Relaxed structures from a DFT study of Mo on Si's site in Si (Fd-3m)

They can include metastable forms and reference structures, such as a clean host or a free molecule. Learned potentials proposed many of the starting structures, and made any amorphous part.

A periodic cell (MoSi53, charge +2), relaxed in r2SCAN:
54
Lattice="8.1665 -8.1665 0 8.1665 0 8.1665 0 -8.1665 8.1665" pbc="T T T"
Mo 8.398 -7.93 1.173
Si 7.464 -5.894 2.052
Si 4.762 -3.403 2.079
Si 2.268 -0.706 2.05
Si 8.869 -10.191 3.38
Si 6.144 -7.461 3.38
Si 3.392 -4.773 3.409
Si 7.526 -8.808 4.733
Si 4.727 -6.106 4.801
Si 10.218 -6.117 4.756
Si 2.056 -3.442 4.804
Si 7.465 -3.392 4.757
Si 4.771 -0.699 4.756
Si 6.148 -10.183 6.066
Si 11.569 -10.197 6.123
Si 8.867 -7.465 6.121
Si 6.137 -4.762 6.124
Si 8.809 -13.002 6.191
Si 3.331 -7.518 6.189
Si 7.549 -0.62 7.286
Si 7.498 -11.528 7.466
Si 4.803 -8.832 7.465
Si 10.216 -8.835 7.473
Si 7.499 -6.116 7.472
Si 12.917 -6.121 7.467
Si 4.753 -3.413 7.451
Si 10.216 -3.419 7.466
Si 1.743 -6.416 7.719
Si 11.51 -12.987 8.846
Si 6.068 -12.855 8.774
Si 3.477 -10.263 8.772
Si 8.854 -10.183 8.838
Si 14.342 -10.159 8.829
Si 6.149 -7.478 8.837
Si 11.57 -7.47 8.832
Si 8.865 -4.765 8.831
Si 10.232 -11.533 10.179
Si 7.499 -8.833 10.195
Si 12.953 -8.815 10.177
Si 4.798 -6.101 10.177
Si 10.212 -6.122 10.199
Si 7.519 -3.383 10.174
Si 14.304 -12.891 11.537
Si 11.609 -10.193 11.54
Si 11.645 -15.594 11.595
Si 8.909 -12.852 11.6
Si 6.142 -10.189 11.553
Si 8.852 -7.48 11.555
Si 12.945 -11.555 12.909
Si 10.23 -8.84 12.89
Si 7.49 -6.103 12.89
Si 14.254 -15.601 14.222
Si 8.903 -10.246 14.223
Si 11.584 -12.919 14.261

A periodic cell (MoSi53, atomic moments summing to 1.7 μB), relaxed in r2SCAN:
54
Lattice="8.1665 -8.1665 0 8.1665 0 8.1665 0 -8.1665 8.1665" pbc="T T T"
Si 4.765 -3.401 2.045
Si 7.402 -6.028 2.127
Si 2.138 -0.768 2.128
Si 8.834 -10.236 3.425
Si 6.096 -7.494 3.425
Si 3.396 -4.77 3.401
Si 7.489 -8.841 4.757
Si 4.747 -6.125 4.773
Si 10.21 -6.125 4.759
Si 2.041 -3.419 4.773
Si 7.488 -3.387 4.77
Si 4.78 -0.679 4.77
Si 8.835 -12.933 6.121
Si 6.125 -10.205 6.114
Si 11.569 -10.207 6.12
Si 3.397 -7.492 6.121
Si 8.849 -7.484 6.122
Si 6.125 -4.763 6.12
Si 7.479 -0.691 7.429
Si 7.488 -11.56 7.471
Si 4.77 -8.842 7.47
Si 10.21 -8.845 7.476
Si 2.031 -6.13 7.454
Si 7.487 -6.123 7.475
Si 12.929 -6.125 7.472
Si 4.76 -3.405 7.469
Si 10.21 -3.407 7.472
Si 6.11 -12.91 8.823
Si 11.566 -12.933 8.82
Si 3.422 -10.223 8.822
Si 8.848 -10.206 8.841
Si 14.288 -10.211 8.819
Si 6.125 -7.484 8.841
Si 11.571 -7.483 8.84
Si 8.848 -4.762 8.84
Mo 8.827 -15.674 8.984
Si 10.216 -11.568 10.187
Si 7.49 -8.842 10.195
Si 12.937 -8.847 10.186
Si 4.763 -6.118 10.187
Si 10.207 -6.125 10.194
Si 7.484 -3.397 10.186
Si 11.601 -15.636 11.591
Si 8.868 -12.899 11.591
Si 14.291 -12.925 11.551
Si 6.133 -10.2 11.566
Si 11.576 -10.207 11.551
Si 8.848 -7.484 11.564
Si 12.933 -11.567 12.911
Si 10.217 -8.848 12.909
Si 7.483 -6.117 12.909
Si 14.293 -15.638 14.28
Si 11.573 -12.928 14.282
Si 8.866 -10.208 14.279

A periodic cell (MoSi53, charge -2), relaxed in r2SCAN:
54
Lattice="8.1665 -8.1665 0 8.1665 0 8.1665 0 -8.1665 8.1665" pbc="T T T"
Si 7.513 -6.169 2.031
Si 4.757 -3.409 1.98
Si 1.994 -0.651 2.028
Si 8.848 -10.199 3.401
Si 6.132 -7.483 3.4
Si 3.406 -4.759 3.391
Si 4.758 -6.142 4.74
Si 2.02 -3.412 4.743
Si 7.501 -3.402 4.744
Si 4.758 -0.672 4.738
Si 7.476 -8.856 4.759
Si 10.204 -6.129 4.762
Si 8.853 -12.935 6.118
Si 6.118 -10.215 6.133
Si 11.565 -10.217 6.104
Si 3.403 -7.476 6.115
Si 8.839 -7.495 6.126
Si 6.119 -4.766 6.104
Si 7.477 -11.594 7.473
Si 4.74 -8.854 7.471
Si 10.206 -8.86 7.479
Si 2.07 -6.099 7.452
Si 7.474 -6.127 7.479
Si 12.936 -6.134 7.47
Si 4.761 -3.405 7.467
Si 10.202 -3.396 7.474
Si 7.453 -0.703 7.464
Mo 8.844 -15.65 8.784
Si 11.574 -12.925 8.818
Si 8.837 -10.229 8.845
Si 14.28 -10.22 8.817
Si 6.105 -7.496 8.844
Si 11.573 -7.493 8.847
Si 8.841 -4.76 8.847
Si 6.141 -12.968 8.855
Si 3.368 -10.19 8.856
Si 10.203 -11.592 10.199
Si 7.478 -8.855 10.202
Si 12.941 -8.856 10.198
Si 4.74 -6.132 10.198
Si 10.202 -6.131 10.203
Si 7.478 -3.393 10.199
Si 11.542 -15.667 11.565
Si 8.833 -12.956 11.566
Si 14.287 -12.941 11.559
Si 6.108 -10.227 11.558
Si 11.56 -10.213 11.56
Si 8.839 -7.494 11.578
Si 12.925 -11.576 12.921
Si 10.208 -8.857 12.93
Si 7.473 -6.129 12.93
Si 14.279 -15.676 14.287
Si 11.562 -12.936 14.299
Si 8.83 -10.211 14.293

A periodic cell (MoSi53, charge -1, atomic moments summing to 0.9 μB), relaxed in r2SCAN:
54
Lattice="8.1665 -8.1665 0 8.1665 0 8.1665 0 -8.1665 8.1665" pbc="T T T"
Si 4.77 -3.398 2.018
Si 7.436 -6.065 2.06
Si 2.104 -0.74 2.07
Si 8.862 -10.222 3.415
Si 6.124 -7.477 3.408
Si 3.411 -4.76 3.397
Si 7.498 -8.84 4.746
Si 10.205 -6.119 4.746
Si 4.767 -6.126 4.757
Si 2.043 -3.413 4.766
Si 7.499 -3.382 4.762
Si 4.773 -0.664 4.757
Si 8.862 -12.936 6.117
Si 6.135 -10.201 6.109
Si 11.579 -10.206 6.117
Si 3.408 -7.475 6.106
Si 8.852 -7.48 6.12
Si 6.127 -4.752 6.115
Si 7.496 -11.567 7.459
Si 4.768 -8.839 7.459
Si 10.216 -8.844 7.475
Si 2.058 -6.127 7.455
Si 7.487 -6.116 7.474
Si 12.933 -6.12 7.46
Si 4.774 -3.392 7.48
Si 10.206 -3.394 7.461
Si 7.488 -0.657 7.459
Si 6.12 -12.916 8.817
Si 11.571 -12.923 8.818
Si 3.417 -10.214 8.817
Si 8.849 -10.208 8.838
Si 14.304 -10.196 8.823
Si 6.121 -7.482 8.837
Si 11.581 -7.48 8.839
Si 8.853 -4.753 8.839
Mo 8.86 -15.649 8.934
Si 10.212 -11.572 10.19
Si 7.489 -8.841 10.194
Si 12.946 -8.842 10.193
Si 4.756 -6.116 10.189
Si 10.215 -6.119 10.195
Si 7.492 -3.388 10.193
Si 11.579 -15.646 11.573
Si 8.842 -12.911 11.575
Si 14.296 -12.926 11.55
Si 6.127 -10.201 11.563
Si 11.571 -10.201 11.55
Si 8.851 -7.48 11.563
Si 12.934 -11.563 12.909
Si 10.218 -8.846 12.913
Si 7.486 -6.112 12.914
Si 14.295 -15.648 14.276
Si 11.566 -12.926 14.275
Si 8.843 -10.192 14.283

A periodic cell (MoSi53, charge +1, atomic moments summing to 0.9 μB), relaxed in r2SCAN:
54
Lattice="8.1665 -8.1665 0 8.1665 0 8.1665 0 -8.1665 8.1665" pbc="T T T"
Mo 8.53 -7.795 1.163
Si 7.468 -5.847 2.09
Si 4.77 -3.392 2.071
Si 2.306 -0.706 2.094
Si 8.851 -10.191 3.333
Si 6.153 -7.484 3.328
Si 3.393 -4.773 3.395
Si 7.52 -8.817 4.709
Si 4.748 -6.13 4.753
Si 10.228 -6.107 4.766
Si 2.037 -3.426 4.761
Si 7.476 -3.372 4.8
Si 4.791 -0.689 4.799
Si 6.151 -10.18 6.072
Si 11.555 -10.223 6.115
Si 8.86 -7.473 6.106
Si 6.111 -4.779 6.113
Si 8.842 -12.991 6.167
Si 3.344 -7.486 6.166
Si 7.51 -11.535 7.444
Si 4.795 -8.821 7.444
Si 7.46 -0.704 7.418
Si 10.211 -8.842 7.46
Si 7.491 -6.122 7.461
Si 12.929 -6.119 7.468
Si 4.686 -3.482 7.46
Si 10.216 -3.405 7.468
Si 1.821 -6.337 7.679
Si 11.483 -13.017 8.83
Si 6.085 -12.848 8.778
Si 14.245 -10.258 8.766
Si 3.48 -10.243 8.778
Si 8.855 -10.193 8.838
Si 6.139 -7.477 8.837
Si 11.569 -7.479 8.824
Si 8.855 -4.765 8.824
Si 12.944 -8.855 10.143
Si 7.478 -3.393 10.145
Si 10.238 -11.545 10.178
Si 7.498 -8.834 10.195
Si 4.785 -6.098 10.179
Si 10.208 -6.126 10.187
Si 14.313 -12.909 11.545
Si 11.592 -10.183 11.544
Si 11.668 -15.596 11.63
Si 8.909 -12.827 11.634
Si 6.145 -10.186 11.576
Si 8.854 -7.479 11.564
Si 12.95 -11.548 12.895
Si 10.224 -8.839 12.911
Si 7.491 -6.111 12.909
Si 14.303 -15.623 14.278
Si 11.596 -12.906 14.273
Si 8.878 -10.196 14.28

A periodic cell (MoSi53, charge +1, atomic moments summing to 2.2 μB), relaxed in r2SCAN:
54
Lattice="8.1665 -8.1665 0 8.1665 0 8.1665 0 -8.1665 8.1665" pbc="T T T"
Si 4.766 -3.4 2.05
Si 7.389 -6.013 2.127
Si 2.152 -0.78 2.128
Si 8.837 -10.234 3.418
Si 6.097 -7.491 3.419
Si 3.397 -4.768 3.396
Si 7.486 -8.843 4.762
Si 4.745 -6.124 4.783
Si 10.214 -6.122 4.763
Si 2.04 -3.418 4.783
Si 7.49 -3.389 4.778
Si 4.781 -0.678 4.778
Si 8.836 -12.937 6.116
Si 6.124 -10.207 6.106
Si 11.57 -10.206 6.115
Si 3.394 -7.494 6.117
Si 8.85 -7.483 6.109
Si 6.125 -4.763 6.115
Si 7.477 -0.693 7.432
Si 7.485 -11.56 7.473
Si 4.77 -8.846 7.473
Si 10.208 -8.843 7.485
Si 2.03 -6.132 7.46
Si 7.489 -6.124 7.485
Si 12.929 -6.122 7.474
Si 4.759 -3.406 7.481
Si 10.213 -3.406 7.474
Si 6.103 -12.903 8.817
Si 11.562 -12.936 8.814
Si 3.429 -10.231 8.817
Si 8.846 -10.209 8.83
Si 14.29 -10.21 8.812
Si 6.123 -7.487 8.831
Si 11.574 -7.481 8.831
Si 8.851 -4.759 8.83
Mo 8.825 -15.676 9.001
Si 10.215 -11.568 10.194
Si 7.489 -8.844 10.204
Si 12.938 -8.845 10.194
Si 4.762 -6.12 10.194
Si 10.208 -6.123 10.203
Si 7.485 -3.396 10.194
Si 14.291 -12.925 11.542
Si 11.576 -10.206 11.542
Si 11.601 -15.638 11.586
Si 8.866 -12.9 11.585
Si 6.134 -10.2 11.564
Si 8.848 -7.484 11.554
Si 12.932 -11.567 12.915
Si 10.218 -8.85 12.913
Si 7.481 -6.116 12.912
Si 14.296 -15.638 14.277
Si 11.575 -12.927 14.276
Si 8.864 -10.205 14.276

A periodic cell (MoSi53, charge +1, atomic moments summing to 0.9 μB), relaxed in r2SCAN:
54
Lattice="8.1665 -8.1665 0 8.1665 0 8.1665 0 -8.1665 8.1665" pbc="T T T"
Mo 8.487 -7.78 1.033
Si 7.412 -5.904 2.122
Si 4.744 -3.403 2.082
Si 2.172 -0.755 2.122
Si 6.149 -7.471 3.442
Si 3.401 -4.783 3.44
Si 8.886 -10.244 3.471
Si 7.53 -8.833 4.777
Si 4.739 -6.126 4.827
Si 10.222 -6.122 4.776
Si 7.471 -3.399 4.77
Si 4.756 -0.7 4.761
Si 2.056 -3.471 4.852
Si 6.145 -10.191 6.112
Si 11.58 -10.211 6.15
Si 8.872 -7.473 6.149
Si 6.142 -4.768 6.146
Si 8.816 -13 6.199
Si 3.359 -7.519 6.193
Si 7.523 -0.646 7.262
Si 7.494 -11.544 7.482
Si 4.792 -8.847 7.489
Si 10.225 -8.844 7.498
Si 7.504 -6.121 7.501
Si 12.921 -6.123 7.481
Si 4.776 -3.409 7.486
Si 10.219 -3.414 7.488
Si 1.821 -6.347 7.632
Si 6.073 -12.869 8.808
Si 3.438 -10.232 8.823
Si 11.532 -12.984 8.86
Si 8.854 -10.198 8.858
Si 14.366 -10.158 8.853
Si 6.141 -7.484 8.858
Si 11.585 -7.481 8.857
Si 8.87 -4.764 8.862
Si 10.235 -11.546 10.199
Si 7.496 -8.842 10.211
Si 12.974 -8.814 10.206
Si 4.787 -6.118 10.209
Si 10.224 -6.129 10.216
Si 7.533 -3.382 10.214
Si 11.61 -15.622 11.598
Si 8.906 -12.868 11.619
Si 14.305 -12.899 11.556
Si 6.133 -10.2 11.569
Si 11.615 -10.2 11.557
Si 8.855 -7.486 11.572
Si 12.95 -11.558 12.928
Si 10.239 -8.844 12.902
Si 7.489 -6.108 12.9
Si 14.247 -15.611 14.228
Si 8.907 -10.252 14.234
Si 11.584 -12.919 14.289

A periodic cell (MoSi53, charge -2), relaxed in r2SCAN:
54
Lattice="8.1665 -8.1665 0 8.1665 0 8.1665 0 -8.1665 8.1665" pbc="T T T"
Mo 7.594 -8.747 1.886
Si 7.532 -6.21 1.99
Si 4.799 -3.364 2.045
Si 1.948 -0.601 1.954
Si 8.885 -10.233 3.447
Si 6.08 -7.429 3.441
Si 3.427 -4.738 3.387
Si 10.227 -6.099 4.746
Si 7.52 -8.799 4.773
Si 4.733 -6.109 4.793
Si 2.066 -3.417 4.787
Si 7.515 -3.333 4.823
Si 4.831 -0.636 4.823
Si 8.843 -12.961 6.109
Si 6.137 -10.191 6.083
Si 11.601 -10.201 6.133
Si 3.357 -7.486 6.112
Si 8.873 -7.45 6.123
Si 6.12 -4.736 6.133
Si 7.489 -11.566 7.444
Si 4.759 -8.84 7.443
Si 10.252 -3.361 7.449
Si 10.232 -8.826 7.477
Si 1.741 -6.421 7.474
Si 7.5 -6.096 7.478
Si 12.973 -6.074 7.45
Si 4.705 -3.454 7.524
Si 11.397 -13.092 8.767
Si 8.851 -10.203 8.823
Si 14.306 -10.189 8.766
Si 6.119 -7.476 8.823
Si 11.61 -7.438 8.813
Si 8.889 -4.722 8.813
Si 6.167 -12.928 8.865
Si 3.398 -10.166 8.863
Si 12.937 -8.811 10.143
Si 7.531 -3.378 10.138
Si 10.185 -11.617 10.168
Si 7.497 -8.828 10.187
Si 4.714 -6.134 10.167
Si 10.24 -6.09 10.169
Si 14.287 -12.896 11.474
Si 11.587 -10.216 11.48
Si 8.872 -7.457 11.536
Si 11.558 -15.68 11.572
Si 8.807 -12.936 11.578
Si 6.151 -10.172 11.598
Si 7.475 -6.078 12.85
Si 12.95 -11.545 12.863
Si 10.246 -8.857 12.853
Si 11.599 -12.898 14.257
Si 14.439 -15.594 14.363
Si 8.896 -10.068 14.36
Si 8.049 -8.295 15.81

A periodic cell (MoSi127, charge -1, atomic moments summing to 0.9 μB), relaxed in r2SCAN:
128
Lattice="10.8887 -10.8887 0 10.8887 0 10.8887 0 -10.8887 10.8887" pbc="T T T"
Si 7.486 -6.122 2.034
Si 4.765 -3.406 2.034
Si 10.162 -8.803 2.067
Si 2.088 -0.73 2.071
Si 11.582 -12.946 3.424
Si 8.841 -10.204 3.42
Si 6.129 -7.487 3.402
Si 3.404 -4.765 3.404
Si 10.213 -11.57 4.762
Si 7.482 -8.85 4.774
Si 12.926 -8.846 4.761
Si 4.765 -6.127 4.763
Si 10.21 -6.11 4.776
Si 2.042 -3.417 4.779
Si 7.486 -3.4 4.762
Si 4.769 -0.676 4.772
Si 11.575 -15.657 6.129
Si 8.853 -12.928 6.121
Si 14.294 -12.933 6.129
Si 6.127 -10.204 6.126
Si 11.569 -10.208 6.125
Si 3.402 -7.488 6.125
Si 8.847 -7.482 6.129
Si 6.125 -4.764 6.126
Si 10.208 -14.295 7.481
Si 7.486 -11.572 7.481
Si 12.931 -11.569 7.485
Si 4.767 -8.854 7.476
Si 10.209 -8.846 7.485
Si 15.654 -8.844 7.48
Si 2.037 -6.124 7.478
Si 7.485 -6.123 7.491
Si 12.932 -6.121 7.48
Si 4.767 -3.403 7.492
Si 10.214 -3.403 7.476
Si 7.484 -0.673 7.476
Si 11.582 -18.373 8.839
Si 8.85 -15.654 8.847
Si 14.289 -15.658 8.849
Si 6.125 -12.929 8.847
Si 11.568 -12.932 8.846
Si 17.022 -12.927 8.849
Si 3.407 -10.203 8.833
Si 8.845 -10.209 8.845
Si 14.294 -10.207 8.845
Si 6.119 -7.489 8.849
Si 11.572 -7.484 8.846
Si 8.851 -4.758 8.848
Si 10.215 -17.017 10.197
Si 7.484 -14.295 10.204
Si 12.928 -14.293 10.208
Si 4.759 -11.566 10.199
Si 10.206 -11.571 10.207
Si 15.657 -11.566 10.208
Si 18.38 -8.85 10.199
Si 2.071 -8.831 10.189
Si 7.483 -8.85 10.208
Si 12.933 -8.845 10.207
Si 4.766 -6.122 10.214
Si 10.211 -6.122 10.208
Si 15.656 -6.121 10.204
Si 7.488 -3.404 10.214
Si 12.924 -3.399 10.198
Si 10.184 -0.692 10.191
Mo 11.574 -21.097 11.609
Si 8.839 -18.364 11.554
Si 14.295 -18.367 11.568
Si 6.125 -15.653 11.573
Si 11.57 -15.661 11.568
Si 17.015 -15.652 11.566
Si 3.411 -12.942 11.554
Si 8.844 -12.933 11.57
Si 14.294 -12.931 11.567
Si 19.734 -12.935 11.569
Si 6.114 -10.207 11.568
Si 11.569 -10.208 11.568
Si 17.025 -10.209 11.568
Si 8.846 -7.484 11.568
Si 14.296 -7.483 11.57
Si 11.569 -4.756 11.569
Si 12.927 -17.02 12.932
Si 10.21 -14.295 12.924
Si 15.655 -14.292 12.929
Si 7.481 -11.567 12.924
Si 12.932 -11.57 12.927
Si 18.386 -11.567 12.931
Si 4.754 -8.848 12.93
Si 10.207 -8.846 12.928
Si 15.659 -8.849 12.924
Si 7.485 -6.123 12.93
Si 12.93 -6.122 12.925
Si 10.213 -3.395 12.932
Si 14.296 -21.1 14.307
Si 11.557 -18.362 14.309
Si 17.011 -18.379 14.288
Si 8.847 -15.651 14.291
Si 14.287 -15.655 14.287
Si 19.742 -15.65 14.288
Si 6.122 -12.929 14.291
Si 11.569 -12.932 14.29
Si 17.018 -12.925 14.288
Si 8.845 -10.21 14.29
Si 14.294 -10.207 14.29
Si 11.57 -7.484 14.29
Si 15.651 -17.015 15.647
Si 18.377 -14.29 15.648
Si 12.931 -14.293 15.651
Si 10.211 -11.566 15.65
Si 15.657 -11.567 15.651
Si 7.484 -8.848 15.651
Si 12.928 -8.85 15.65
Si 10.209 -6.123 15.652
Si 17.013 -21.101 17.014
Si 14.286 -18.377 17.009
Si 19.739 -18.378 17.011
Si 17.013 -15.653 17.01
Si 11.566 -15.648 17.016
Si 8.848 -12.928 17.012
Si 14.29 -12.927 17.011
Si 11.569 -10.209 17.018
Si 18.376 -17.014 18.37
Si 15.652 -14.29 18.37
Si 12.931 -11.573 18.373
Si 10.209 -8.843 18.373
Si 19.733 -21.101 19.724
Si 17.014 -18.376 19.736
Si 14.289 -15.651 19.736
Si 11.557 -12.931 19.728

A periodic cell (MoSi127, atomic moments summing to 1.6 μB), relaxed in r2SCAN:
128
Lattice="10.8887 -10.8887 0 10.8887 0 10.8887 0 -10.8887 10.8887" pbc="T T T"
Si 7.475 -6.114 2.045
Si 4.775 -3.413 2.046
Si 10.155 -8.794 2.097
Si 2.097 -0.735 2.099
Si 11.564 -12.945 3.421
Si 8.833 -10.213 3.421
Si 6.126 -7.487 3.406
Si 3.401 -4.762 3.406
Si 10.209 -11.569 4.769
Si 7.477 -8.85 4.777
Si 12.931 -8.845 4.768
Si 4.765 -6.123 4.764
Si 10.211 -6.115 4.777
Si 2.039 -3.412 4.777
Si 7.486 -3.404 4.765
Si 4.775 -0.679 4.777
Si 11.565 -15.655 6.13
Si 8.847 -12.93 6.128
Si 14.288 -12.927 6.126
Si 6.121 -10.212 6.13
Si 11.57 -10.207 6.125
Si 3.404 -7.485 6.125
Si 8.85 -7.489 6.126
Si 6.125 -4.764 6.128
Si 10.207 -14.291 7.49
Si 7.487 -11.57 7.49
Si 12.929 -11.567 7.489
Si 4.77 -8.844 7.483
Si 10.21 -8.848 7.489
Si 15.652 -8.846 7.49
Si 2.044 -6.119 7.483
Si 7.489 -6.126 7.485
Si 12.932 -6.125 7.49
Si 4.762 -3.401 7.485
Si 10.206 -3.41 7.482
Si 7.479 -0.682 7.482
Si 11.563 -18.361 8.835
Si 8.849 -15.653 8.85
Si 6.123 -12.928 8.85
Si 11.57 -12.93 8.85
Si 3.416 -10.214 8.834
Si 8.847 -10.207 8.85
Si 14.292 -10.209 8.85
Si 6.127 -7.484 8.85
Si 11.569 -7.485 8.85
Si 14.293 -15.651 8.85
Si 17.012 -12.932 8.851
Si 8.846 -4.764 8.851
Si 10.208 -17.013 10.212
Si 7.487 -14.29 10.207
Si 12.929 -14.293 10.212
Si 4.764 -11.57 10.212
Si 10.209 -11.568 10.21
Si 15.654 -11.567 10.211
Si 2.091 -8.798 10.162
Si 7.485 -8.848 10.212
Si 12.93 -8.848 10.21
Si 18.374 -8.846 10.211
Si 4.769 -6.12 10.212
Si 10.21 -6.123 10.211
Si 15.652 -6.126 10.208
Si 7.48 -3.409 10.213
Si 12.931 -3.403 10.21
Si 10.156 -0.731 10.161
Mo 11.57 -21.101 11.58
Si 8.831 -18.358 11.569
Si 14.304 -18.361 11.583
Si 6.125 -15.652 11.564
Si 11.565 -15.651 11.573
Si 17.012 -15.653 11.574
Si 3.419 -12.947 11.569
Si 8.848 -12.93 11.57
Si 14.292 -12.93 11.569
Si 19.722 -12.944 11.582
Si 6.126 -10.213 11.573
Si 11.57 -10.208 11.572
Si 17.013 -10.204 11.572
Si 8.847 -7.486 11.569
Si 14.291 -7.486 11.57
Si 11.573 -4.764 11.572
Si 12.927 -17.009 12.934
Si 10.207 -14.289 12.935
Si 15.652 -14.29 12.932
Si 7.489 -11.571 12.935
Si 12.932 -11.57 12.931
Si 18.371 -11.566 12.933
Si 4.768 -8.851 12.933
Si 10.207 -8.846 12.932
Si 15.651 -8.846 12.934
Si 7.487 -6.126 12.932
Si 12.932 -6.126 12.934
Si 10.212 -3.407 12.933
Si 14.307 -21.091 14.311
Si 11.573 -18.359 14.309
Si 17.013 -18.373 14.291
Si 8.848 -15.654 14.294
Si 14.293 -15.653 14.291
Si 19.735 -15.652 14.291
Si 6.125 -12.929 14.295
Si 11.572 -12.93 14.294
Si 17.015 -12.931 14.291
Si 8.847 -10.207 14.294
Si 14.291 -10.209 14.294
Si 11.568 -7.486 14.294
Si 15.652 -17.014 15.654
Si 12.934 -14.292 15.653
Si 18.376 -14.291 15.654
Si 10.207 -11.571 15.653
Si 15.654 -11.571 15.653
Si 7.485 -8.844 15.652
Si 12.931 -8.847 15.654
Si 10.206 -6.124 15.653
Si 17.017 -21.092 17.018
Si 14.292 -18.374 17.017
Si 19.736 -18.375 17.014
Si 17.014 -15.652 17.015
Si 11.574 -15.649 17.018
Si 8.846 -12.931 17.015
Si 14.291 -12.929 17.014
Si 11.569 -10.209 17.012
Si 18.376 -17.014 18.376
Si 15.652 -14.29 18.376
Si 12.93 -11.57 18.372
Si 10.209 -8.847 18.372
Si 19.722 -21.09 19.722
Si 17.016 -18.375 19.738
Si 14.292 -15.651 19.738
Si 11.574 -12.944 19.723

A periodic cell (MoSi127, charge -1, atomic moments summing to 1 μB), relaxed in r2SCAN:
128
Lattice="10.8887 -10.8887 0 10.8887 0 10.8887 0 -10.8887 10.8887" pbc="T T T"
Si 7.477 -6.116 2.035
Si 4.771 -3.411 2.035
Si 10.179 -8.814 2.06
Si 2.085 -0.727 2.084
Si 11.569 -12.943 3.418
Si 8.842 -10.202 3.408
Si 6.134 -7.488 3.404
Si 3.403 -4.759 3.404
Si 10.21 -11.565 4.761
Si 7.482 -8.856 4.774
Si 12.927 -8.849 4.76
Si 4.768 -6.124 4.759
Si 10.217 -6.118 4.774
Si 2.035 -3.412 4.776
Si 7.484 -3.403 4.759
Si 4.772 -0.673 4.776
Si 11.569 -15.657 6.128
Si 8.851 -12.926 6.119
Si 14.292 -12.931 6.124
Si 6.123 -10.21 6.126
Si 11.569 -10.207 6.125
Si 3.409 -7.484 6.124
Si 8.847 -7.484 6.123
Si 6.125 -4.764 6.123
Si 10.206 -14.291 7.484
Si 7.486 -11.572 7.484
Si 12.931 -11.569 7.486
Si 4.77 -8.852 7.481
Si 10.208 -8.846 7.485
Si 15.651 -8.844 7.484
Si 2.041 -6.122 7.48
Si 7.486 -6.124 7.486
Si 12.933 -6.124 7.483
Si 4.766 -3.402 7.486
Si 10.212 -3.405 7.482
Si 7.482 -0.677 7.479
Si 11.568 -18.365 8.835
Si 8.852 -15.657 8.847
Si 14.295 -15.656 8.846
Si 6.122 -12.927 8.846
Si 11.572 -12.933 8.847
Si 17.02 -12.932 8.847
Si 3.409 -10.204 8.838
Si 8.844 -10.206 8.846
Si 14.295 -10.21 8.847
Si 6.121 -7.482 8.846
Si 11.568 -7.482 8.846
Si 8.845 -4.759 8.846
Si 10.209 -17.018 10.211
Si 7.487 -14.292 10.201
Si 12.933 -14.297 10.208
Si 4.762 -11.568 10.206
Si 10.209 -11.569 10.204
Si 15.66 -11.569 10.209
Si 2.07 -8.812 10.18
Si 7.48 -8.847 10.207
Si 12.932 -8.846 10.204
Si 18.377 -8.847 10.207
Si 4.769 -6.121 10.217
Si 10.208 -6.12 10.208
Si 15.651 -6.123 10.201
Si 7.485 -3.406 10.218
Si 12.928 -3.398 10.208
Si 10.175 -0.707 10.18
Mo 11.585 -21.112 11.576
Si 8.836 -18.364 11.569
Si 14.299 -18.367 11.574
Si 6.124 -15.652 11.562
Si 11.566 -15.652 11.57
Si 17.015 -15.652 11.571
Si 3.414 -12.941 11.566
Si 8.847 -12.931 11.565
Si 14.295 -12.931 11.566
Si 19.729 -12.934 11.576
Si 6.124 -10.212 11.569
Si 11.57 -10.208 11.567
Si 17.016 -10.204 11.57
Si 8.845 -7.485 11.565
Si 14.293 -7.485 11.566
Si 11.573 -4.763 11.569
Si 12.926 -17.015 12.929
Si 10.205 -14.292 12.932
Si 15.653 -14.292 12.932
Si 7.485 -11.573 12.931
Si 12.933 -11.571 12.928
Si 18.376 -11.565 12.932
Si 4.765 -8.85 12.929
Si 10.207 -8.845 12.928
Si 15.656 -8.844 12.932
Si 7.486 -6.125 12.931
Si 12.934 -6.124 12.931
Si 10.212 -3.403 12.93
Si 14.304 -21.096 14.303
Si 11.564 -18.365 14.299
Si 17.012 -18.376 14.287
Si 8.848 -15.658 14.293
Si 14.288 -15.655 14.286
Si 19.738 -15.65 14.287
Si 6.118 -12.928 14.292
Si 11.571 -12.931 14.29
Si 17.016 -12.927 14.287
Si 8.845 -10.207 14.289
Si 14.295 -10.209 14.29
Si 11.57 -7.486 14.29
Si 15.652 -17.013 15.649
Si 10.206 -11.572 15.649
Si 12.935 -14.291 15.652
Si 18.376 -14.29 15.65
Si 15.654 -11.573 15.652
Si 7.486 -8.843 15.651
Si 12.935 -8.846 15.651
Si 10.207 -6.125 15.651
Si 17.017 -21.093 17.015
Si 14.287 -18.377 17.006
Si 19.741 -18.378 17.015
Si 17.014 -15.652 17.011
Si 11.57 -15.647 17.015
Si 8.844 -12.933 17.012
Si 14.287 -12.925 17.016
Si 11.569 -10.209 17.005
Si 18.376 -17.015 18.373
Si 15.652 -14.29 18.372
Si 12.928 -11.564 18.374
Si 10.212 -8.852 18.373
Si 19.726 -21.097 19.724
Si 17.015 -18.377 19.735
Si 14.287 -15.646 19.734
Si 11.568 -12.934 19.725
